Relaxed structures: Cu3Sn

Films of Cu3Sn with (0001) faces were cut to different thicknesses. Each has the bulk's composition, and bare surfaces. The in-plane lattice was held at the bulk's, and all atoms relaxed.

The (0001) surface of Cu3Sn (P63/mmc), 4.2 Å film, relaxed in PBEsol (Quantum ESPRESSO):
8
Lattice="5.4934 0 0 -2.7467 4.7574 0 0 0 15.1209" pbc="T T F"
Sn 2.747 1.586 6.327
Cu 0 1.546 6.564
Cu -1.408 3.985 6.564
Cu 1.408 3.985 6.564
Cu 1.339 0.773 8.557
Cu 4.155 0.773 8.557
Cu 2.747 3.212 8.557
Sn 0 3.172 8.794
